Relaxed structures: WSb2S

Films of WSb2S with (110) faces were cut to different thicknesses. Each has the bulk's composition, and bare surfaces. Indices refer to the conventional cell of the ordered crystal (C2/m). The in-plane lattice was held at the bulk's, and all atoms relaxed.

The (110) surface of WSb2S (C2/m), 6.3 Å film, relaxed in r2SCAN:
16
Lattice="6.5476 0.0686 0 -0.7988 9.3573 0 0 0 18.2933" pbc="T T F"
S 2.995 6.401 6.332
Sb 5.741 3.797 6.921
W 1.514 5.089 7.356
Sb 5.317 1.041 7.494
Sb 1.533 0.302 7.937
Sb -0.196 6.976 8.046
W 4.018 5.484 8.397
S 2.6 3.598 8.792
S 3.166 7.51 9.501
W 1.749 5.625 9.896
Sb 5.962 4.132 10.247
Sb 5.032 1.449 10.356
Sb 1.248 0.71 10.799
W 4.252 6.019 10.937
Sb 0.025 7.311 11.372
S 2.772 4.707 11.961

The (110) surface of WSb2S (C2/m), 6.3 Å film, relaxed in PBEsol:
16
Lattice="6.4877 -0.0003 0 -0.8881 9.179 0 0 0 18.2933" pbc="T T F"
S 2.91 6.313 6.375
Sb 5.602 3.64 6.921
Sb 5.333 0.855 7.447
W 1.414 4.991 7.363
Sb 1.657 0.395 8.038
Sb -0.237 6.9 8.121
W 3.929 5.342 8.388
S 2.502 3.479 8.78
S 3.098 7.348 9.514
W 1.671 5.485 9.905
Sb 5.836 3.927 10.172
Sb 4.83 1.254 10.255
Sb 1.154 0.793 10.846
W 4.186 5.836 10.931
Sb -0.002 7.187 11.372
S 2.69 4.514 11.918

The (110) surface of WSb2S (C2/m), 9.4 Å film, relaxed in r2SCAN:
24
Lattice="6.5476 0.0686 0 -0.7988 9.3573 0 0 0 21.4216" pbc="T T F"
S 3.175 6.471 6.238
Sb 5.82 3.796 6.741
W 1.641 5.083 7.111
Sb 5.398 1.099 7.515
Sb 1.499 0.284 7.818
Sb -0.045 6.894 8.097
W 3.997 5.533 8.28
S 2.559 3.656 8.668
S 3.331 7.385 9.597
W 1.805 5.549 9.904
Sb 5.791 4.351 10.068
Sb 5.185 1.581 10.581
Sb 1.386 0.731 10.84
Sb -0.019 7.318 11.354
W 3.967 6.12 11.517
S 2.441 4.284 11.825
S 3.213 8.013 12.753
W 1.775 6.136 13.142
Sb 5.817 4.775 13.324
Sb 5.072 2.027 13.604
Sb 1.173 1.213 13.907
W 4.131 6.586 14.311
Sb -0.048 7.873 14.68
S 2.597 5.198 15.184

The (110) surface of WSb2S (C2/m), 9.4 Å film, relaxed in PBEsol:
24
Lattice="6.4877 -0.0003 0 -0.8881 9.179 0 0 0 21.4216" pbc="T T F"
S 3.081 6.381 6.313
Sb 5.658 3.632 6.861
W 1.558 4.946 7.13
Sb 5.251 0.92 7.581
Sb 1.473 0.339 7.819
Sb -0.107 6.765 8.116
W 3.896 5.388 8.308
S 2.454 3.527 8.702
S 3.242 7.245 9.617
W 1.709 5.423 9.922
Sb 5.671 4.17 10.085
Sb 5.08 1.409 10.611
Sb 1.407 0.789 10.81
Sb -0.072 7.207 11.337
W 3.89 5.954 11.5
S 2.358 4.132 11.805
S 3.146 7.85 12.72
W 1.703 5.989 13.113
Sb 5.707 4.612 13.306
Sb 5.015 1.859 13.603
Sb 1.236 1.278 13.84
W 4.042 6.431 14.292
Sb -0.058 7.745 14.561
S 2.519 4.995 15.109

The (110) surface of WSb2S (C2/m), 12.5 Å film, relaxed in r2SCAN:
32
Lattice="6.5476 0.0686 0 -0.7988 9.3573 0 0 0 24.5499" pbc="T T F"
S 3.197 6.363 6.199
Sb 5.859 3.759 6.589
W 1.658 5.003 7.103
Sb 5.398 1.101 7.48
Sb 1.589 0.19 7.726
Sb -0.025 6.826 8.045
W 4.029 5.47 8.272
S 2.583 3.593 8.672
S 3.346 7.344 9.554
W 1.831 5.505 9.898
Sb 5.81 4.301 10.053
Sb 5.259 1.524 10.374
Sb 1.486 0.685 10.586
Sb 0.006 7.315 11.239
W 3.984 6.085 11.484
S 2.463 4.252 11.82
S 3.315 7.978 12.73
W 1.793 6.145 13.066
Sb 5.772 4.914 13.311
Sb 5.09 2.188 13.964
Sb 1.317 1.349 14.176
Sb -0.032 7.929 14.497
W 3.947 6.725 14.652
S 2.432 4.886 14.996
S 3.195 8.637 15.878
W 1.749 6.76 16.278
Sb 5.803 5.404 16.505
Sb 4.987 2.683 16.824
Sb 1.179 1.772 17.07
W 4.12 7.226 17.447
Sb -0.081 8.471 17.961
S 2.581 5.867 18.351

The (110) surface of WSb2S (C2/m), 12.5 Å film, relaxed in PBEsol:
32
Lattice="6.4877 -0.0003 0 -0.8881 9.179 0 0 0 24.5499" pbc="T T F"
S 3.084 6.359 6.326
Sb 5.671 3.654 6.769
W 1.564 4.917 7.132
Sb 5.279 0.952 7.562
Sb 1.592 0.287 7.83
Sb -0.102 6.74 8.093
W 3.909 5.368 8.329
S 2.458 3.503 8.709
S 3.235 7.24 9.613
W 1.712 5.409 9.932
Sb 5.67 4.133 10.079
Sb 5.065 1.368 10.449
Sb 1.414 0.772 10.69
Sb -0.063 7.208 11.27
W 3.892 5.935 11.484
S 2.363 4.114 11.807
S 3.237 7.812 12.743
W 1.707 5.992 13.066
Sb 5.663 4.719 13.28
Sb 5.073 1.976 13.86
Sb 1.422 1.38 14.101
Sb -0.071 7.793 14.471
W 3.887 6.518 14.618
S 2.365 4.686 14.937
S 3.142 8.424 15.841
W 1.691 6.558 16.221
Sb 5.702 5.187 16.457
Sb 4.896 2.46 16.72
Sb 1.209 1.796 16.988
W 4.036 7.009 17.417
Sb -0.071 8.272 17.781
S 2.516 5.568 18.224

The (110) surface of WSb2S (C2/m), 15.6 Å film, relaxed in r2SCAN:
40
Lattice="6.5476 0.0686 0 -0.7988 9.3573 0 0 0 27.6782" pbc="T T F"
S 3.193 6.514 6.227
Sb 5.856 3.838 6.632
W 1.67 5.101 7.067
Sb 5.447 1.16 7.507
Sb 1.582 0.282 7.798
Sb -0.045 6.901 8.003
W 4.027 5.547 8.263
S 2.577 3.666 8.622
S 3.344 7.407 9.567
W 1.821 5.569 9.87
Sb 5.806 4.343 10.006
Sb 5.198 1.586 10.487
Sb 1.411 0.735 10.723
Sb 0.005 7.318 11.206
W 3.999 6.102 11.453
S 2.473 4.274 11.758
S 3.32 7.97 12.747
W 1.801 6.133 13.065
Sb 5.795 4.888 13.253
Sb 5.221 2.112 13.701
Sb 1.361 1.321 13.977
Sb -0.011 7.903 14.425
W 3.982 6.658 14.613
S 2.463 4.821 14.931
S 3.311 8.517 15.92
W 1.785 6.689 16.225
Sb 5.778 5.472 16.473
Sb 5.171 2.698 16.955
Sb 1.385 1.848 17.191
Sb -0.022 8.448 17.672
W 3.963 7.222 17.808
S 2.44 5.384 18.112
S 3.207 9.125 19.057
W 1.756 7.243 19.415
Sb 5.828 5.89 19.676
Sb 5 3.151 19.88
Sb 1.136 2.274 20.171
W 4.114 7.69 20.611
Sb -0.072 8.953 21.046
S 2.59 6.277 21.451

The (110) surface of WSb2S (C2/m), 15.6 Å film, relaxed in PBEsol:
40
Lattice="6.4877 -0.0003 0 -0.8881 9.179 0 0 0 27.6782" pbc="T T F"
S 3.087 6.439 6.346
Sb 5.678 3.691 6.783
W 1.573 4.98 7.122
Sb 5.342 0.991 7.617
Sb 1.596 0.347 7.881
Sb -0.114 6.789 8.066
W 3.913 5.409 8.33
S 2.456 3.546 8.686
S 3.236 7.273 9.626
W 1.709 5.445 9.924
Sb 5.668 4.166 10.063
Sb 5.023 1.425 10.567
Sb 1.357 0.801 10.785
Sb -0.068 7.203 11.241
W 3.899 5.947 11.48
S 2.368 4.13 11.783
S 3.229 7.815 12.763
W 1.703 5.99 13.076
Sb 5.668 4.704 13.261
Sb 5.113 1.937 13.717
Sb 1.375 1.36 13.961
Sb -0.068 7.772 14.417
W 3.897 6.486 14.602
S 2.371 4.661 14.916
S 3.231 8.346 15.895
W 1.701 6.529 16.198
Sb 5.667 5.273 16.437
Sb 5.131 2.496 16.893
Sb 1.465 1.872 17.111
Sb -0.069 8.31 17.615
W 3.891 7.031 17.754
S 2.363 5.203 18.052
S 3.143 8.93 18.992
W 1.686 7.067 19.349
Sb 5.714 5.688 19.613
Sb 4.891 2.95 19.797
Sb 1.146 2.306 20.062
W 4.027 7.496 20.556
Sb -0.078 8.785 20.895
S 2.512 6.037 21.332
